Ta3Nb2Mo2W (Immm)

Ta3Nb2Mo2W was modelled from Ta3Nb2Mo3 (Immm) by replacing 33.3% of the Mo by W in an ordered pattern.

Method
The DFT code relaxed the cell in r2SCAN, with the DFT code's soft PAW datasets, plane waves to 500 eV, Gaussian smearing of 0.1 eV. A copy was also relaxed with the hybrid HSE06 and PBEsol.

Computing times, on virtual CPUs of a shared AMD EPYC server
Method | k-points | One run
r2SCAN | 11×11×11 | 2.8 min on 1 CPU
PBEsol | 11×11×11 | 99 s on 1 CPU
r2SCAN+D3(BJ) | 11×11×11 | 87 s on 1 CPU
HSE06 | 9×9×9 | 41 s on 16 CPUs
One run is the wall time to compute the 8-atom cell from scratch, at fixed geometry with those k-points, plus any analysis of its bands, orbitals and charges, which differs between methods.

HSE06 tends to make a metal's bands too wide and its moments too large, so a GGA is often nearer to measurement. The density of states is a broadened average over interpolated bands, and can be 20% or more from the value at the Fermi level itself.

Structure
data_Ta3Nb2Mo2W
_symmetry_space_group_name_H-M 'Immm'
_symmetry_Int_Tables_number 71
_cell_length_a 3.234
_cell_length_b 4.614
_cell_length_c 18.238
_cell_angle_alpha 90
_cell_angle_beta 90
_cell_angle_gamma 90
loop_
_atom_site_label
_atom_site_fract_x
_atom_site_fract_y
_atom_site_fract_z
Nb1 0 0 0.2456
W1 0 0 0.5
Mo1 0.5 0 0.1244
Ta1 0 0 0
Ta2 0 0.5 0.1219

Stability
At 0 K, PBEsol finds no imaginary vibration at the zone centre.

Properties
Formation energy (eV/atom): r2SCAN gives −0.123, HSE06 gives −0.132, PBEsol gives −0.122
Volume per atom (Å³): r2SCAN gives 17.01, HSE06 gives 16.91, PBEsol gives 16.64
Bulk modulus (GPa): r2SCAN gives 223, PBEsol gives 231
Density of states within 0.4 eV of E_F (states/eV per atom): r2SCAN gives 0.88, HSE06 gives 0.72, PBEsol gives 0.89
Shear modulus (GPa): r2SCAN gives 55, PBEsol gives 63
Debye temperature from elasticity (K): r2SCAN gives 264, PBEsol gives 281

It has no band gap in r2SCAN, and the states at the Fermi level are mainly Nb d, Ta d and Mo d. It has none in HSE06 either.